Relaxed structures: SnGe2SiO8

The amount of Cl in SnGe2SiO8 was varied, by putting it in place of one O atom (next to 2 Ge and 1 Si) in cells of 36, 24 and 12 atoms. In each cell the atoms and the lattice relaxed.

Cl substituting for O (next to 2 Ge and 1 Si) in SnGe2SiO8 (C2/m), 4.17% Cl, relaxed in r2SCAN (VASP):
36
Lattice="-1.9891 4.8811 -4.4503 5.5736 -0.173 -4.6586 -3.12 -5.0147 -4.5525" pbc="T T T"
Cl 1.557 -1.099 -10.282
O -1.163 -0.757 -9.89
O 0.274 1.391 -9.896
Sn 1.939 2.264 -9.094
Si 0.076 -0.023 -8.86
O 3.617 3.126 -8.3
O -3.683 0.447 -8.157
O 0.162 -1.625 -8.093
O 1.618 0.478 -8.129
O 1.087 -4.214 -7.818
O -0.961 0.736 -7.768
O -2.492 -1.899 -7.607
O 2.832 -1.941 -7.62
O 0.781 3.1 -7.503
Ge -0.292 -5.035 -6.895
Ge 2.904 -0.217 -6.867
Ge -2.342 -0.1 -6.887
Ge 1.222 -2.63 -6.825
Ge -0.831 2.413 -6.745
O 3.05 1.529 -6.181
O -0.347 -3.334 -6.034
O -2.421 1.628 -6.039
O 1.42 -0.928 -5.83
O -0.713 4.042 -5.798
O -3.04 -3.575 -5.498
O -1.184 -0.752 -5.509
O 4.207 -0.806 -5.548
O 0.209 1.437 -5.456
Si -1.8 4.743 -4.653
Si 0.236 -0.161 -4.645
Sn 1.879 2.321 -4.612
Sn -1.532 -2.543 -4.512
O 0.135 -1.649 -3.687
O 1.537 0.521 -3.673
O -1.144 0.608 -3.329
Ge -0.89 2.171 -2.455

Cl substituting for O (next to 2 Ge and 1 Si) in SnGe2SiO8 (C2/m), 4.17% Cl, relaxed in PBEsol (VASP):
36
Lattice="-1.9897 4.8962 -4.4667 5.5621 -0.1487 -4.6426 -3.1484 -5.0256 -4.5519" pbc="T T T"
Cl 1.536 -1.086 -10.263
O -1.19 -0.745 -9.899
O 0.258 1.407 -9.909
Sn 1.915 2.293 -9.092
Si 0.057 -0.012 -8.87
O 3.589 3.165 -8.281
O -3.713 0.468 -8.156
O 0.137 -1.623 -8.097
O 1.599 0.498 -8.129
O 1.088 -4.238 -7.832
O -0.987 0.756 -7.776
O -2.518 -1.891 -7.613
O 2.816 -1.926 -7.612
O 0.764 3.118 -7.498
Ge -0.323 -5.041 -6.894
Ge 2.873 -0.203 -6.85
Ge -2.364 -0.087 -6.895
Ge 1.209 -2.627 -6.828
Ge -0.857 2.447 -6.736
O 3.041 1.553 -6.194
O -0.363 -3.337 -6.052
O -2.441 1.642 -6.042
O 1.398 -0.919 -5.824
O -0.731 4.074 -5.794
O -3.07 -3.568 -5.498
O 4.176 -0.784 -5.529
O -1.205 -0.748 -5.516
O 0.195 1.458 -5.456
Si 0.196 -0.134 -4.619
Sn 1.872 2.342 -4.62
Si -1.839 4.786 -4.627
Sn -1.542 -2.546 -4.526
O 0.117 -1.647 -3.683
O 1.536 0.54 -3.671
O -1.125 0.607 -3.35
Ge -0.885 2.178 -2.472

Cl substituting for O (next to 2 Ge and 1 Si) in SnGe2SiO8 (C2/m), 6.25% Cl, relaxed in r2SCAN (VASP):
24
Lattice="-3.257 -4.8796 0 5.2358 0.032 4.3845 -5.8333 0.3668 4.934" pbc="T T T"
Sn -1.717 -2.381 0.117
O -2.964 -1.548 1.732
O -0.508 -3.188 2.735
Cl 1.102 -0.736 3.453
O -4.436 -0.566 3.54
O -3.58 -3.139 3.851
O -1.731 -0.369 3.851
Sn -1.66 -2.419 4.483
Si -5.524 0.16 4.605
Si -3.825 -4.501 4.915
O -7.674 -3.956 5.735
O -2.346 -4.007 5.695
O -5.804 -1.155 5.735
O -0.457 -1.176 5.695
O 0.275 -3.711 5.876
O -4.913 -3.774 5.984
O -3.208 -1.386 6.299
Ge -0.984 -4.57 6.928
Ge -4.72 -2.188 6.94
Ge 0.586 -2.218 6.928
Ge -3.047 0.319 6.94
O -1 -2.859 7.853
O -3.747 -3.058 8.367
O -1.871 -0.246 8.367

Cl substituting for O (next to 2 Ge and 1 Si) in SnGe2SiO8 (C2/m), 6.25% Cl, relaxed in PBEsol (VASP):
24
Lattice="-3.2684 -4.8967 0 5.257 0.0303 4.3923 -5.8295 0.3519 4.9101" pbc="T T T"
Sn -1.72 -2.391 0.111
O -2.98 -1.55 1.734
O -0.519 -3.193 2.767
Cl 1.132 -0.756 3.486
O -4.429 -0.583 3.53
O -3.553 -3.171 3.819
O -1.703 -0.399 3.819
Sn -1.661 -2.431 4.498
Si -5.529 0.151 4.594
Si -3.819 -4.529 4.889
O -7.692 -3.985 5.734
O -2.347 -4.022 5.684
O -5.807 -1.161 5.734
O -0.454 -1.186 5.684
O 0.275 -3.723 5.842
O -4.93 -3.787 5.95
O -3.188 -1.411 6.274
Ge -0.968 -4.603 6.918
Ge -4.715 -2.208 6.925
Ge 0.611 -2.237 6.918
Ge -3.038 0.305 6.925
O -0.968 -2.893 7.843
O -3.735 -3.095 8.342
O -1.843 -0.26 8.342

Cl substituting for O (next to 2 Ge and 1 Si) in SnGe2SiO8 (C2/m), 12.5% Cl, spin-polarized, relaxed in r2SCAN (VASP):
12
Lattice="0.5098 -0.3402 -4.8854 -5.6706 0.2461 0.5131 -2.4024 5.1424 0.5131" pbc="T T T"
Si 0.187 -0.125 -4.526
O -3.895 0.557 -3.423
O -0.947 0.632 -3.394
O -2.009 3.384 -3.423
O -4.958 3.309 -2.299
Ge -6.561 2.575 -1.794
Ge -4.895 5.071 -1.794
O -2.465 1.645 -1.617
O -5.701 1.743 -0.293
Cl -6.623 4.421 -0.322
O -3.796 4.596 -0.293
Sn -3.718 2.482 0.021

Cl substituting for O (next to 2 Ge and 1 Si) in SnGe2SiO8 (C2/m), 12.5% Cl, spin-polarized, relaxed in PBEsol (VASP):
12
Lattice="0.4947 -0.3302 -4.8804 -5.6724 0.2383 0.4949 -2.3959 5.147 0.4949" pbc="T T T"
Si 0.181 -0.121 -4.534
O -3.907 0.565 -3.434
O -0.964 0.644 -3.401
O -2.021 3.391 -3.434
O -4.956 3.308 -2.327
Ge -6.564 2.576 -1.818
Ge -4.897 5.074 -1.818
O -2.475 1.652 -1.617
O -5.7 1.741 -0.315
Cl -6.627 4.423 -0.342
O -3.794 4.596 -0.315
Sn -3.717 2.481 0.012
